Relaxed structures: SrZnO2

Films of SrZnO2 with (001) faces were cut to different thicknesses. Each has the bulk's composition, and bare surfaces. The in-plane lattice was held at the bulk's, and all atoms relaxed.

SrZnO2 (Pnma), relaxed in PBEsol (Quantum ESPRESSO):
{"group": "Pnma", "cell": {"a": 5.794, "b": 3.317, "c": 11.246}, "sites": [["O", "4c", 0.0575, 0.75, 0.7411], ["O", "4c", 0.2384, 0.25, 0.9613], ["Sr", "4c", 0.1827, 0.75, 0.1327], ["Zn", "4c", 0.1969, 0.25, 0.3715]]}

The (001) surface of SrZnO2 (Pnma), 5.6 Å film, relaxed in PBEsol (Quantum ESPRESSO):
8
Lattice="5.7937 0 0 0 3.3171 0 0 0 17.7523" pbc="T T F"
O 3.948 0.829 6.62
Zn 4.741 2.488 6.917
Sr 2.041 0.829 8.021
O 0.323 2.488 8.266
O 3.22 2.488 9.487
Sr 4.938 0.829 9.732
Zn 1.844 2.488 10.835
O 1.051 0.829 11.132

The (001) surface of SrZnO2 (Pnma), 11.3 Å film, relaxed in PBEsol (Quantum ESPRESSO):
16
Lattice="5.7937 0 0 0 3.3171 0 0 0 23.3924" pbc="T T F"
O 4.407 0.829 6.709
Zn 5.001 2.488 7.319
Sr 2.248 0.829 7.791
O 0.66 2.488 8.665
O 3.477 2.488 9.124
Sr 5.119 0.829 10.023
Zn 2.24 2.488 10.582
O 1.526 0.829 11.401
O 4.268 2.488 11.991
Zn 3.553 0.829 12.811
Sr 0.675 2.488 13.369
O 2.317 0.829 14.268
O 5.134 0.829 14.728
Sr 3.545 2.488 15.601
Zn 0.792 0.829 16.073
O 1.387 2.488 16.683

The (001) surface of SrZnO2 (Pnma), 16.9 Å film, relaxed in PBEsol (Quantum ESPRESSO):
24
Lattice="5.7937 0 0 0 3.3171 0 0 0 29.0325" pbc="T T F"
O 4.203 0.829 6.728
Zn 4.74 2.488 7.407
Sr 2.01 0.829 7.74
O 0.44 2.488 8.721
O 3.244 2.488 9.095
Sr 4.793 0.829 10.153
Zn 1.792 2.488 10.361
O 1.318 0.829 11.31
O 4.349 2.488 12.121
Zn 3.929 0.829 13.11
Sr 0.942 2.488 13.24
O 2.468 0.829 14.407
O 5.364 0.829 14.625
Sr 3.839 2.488 15.792
Zn 1.032 0.829 15.922
O 1.453 2.488 16.911
O 4.215 0.829 17.722
Zn 4.689 2.488 18.671
Sr 1.897 0.829 18.879
O 0.347 2.488 19.937
O 3.337 2.488 20.311
Sr 4.906 0.829 21.293
Zn 1.843 2.488 21.625
O 1.306 0.829 22.304
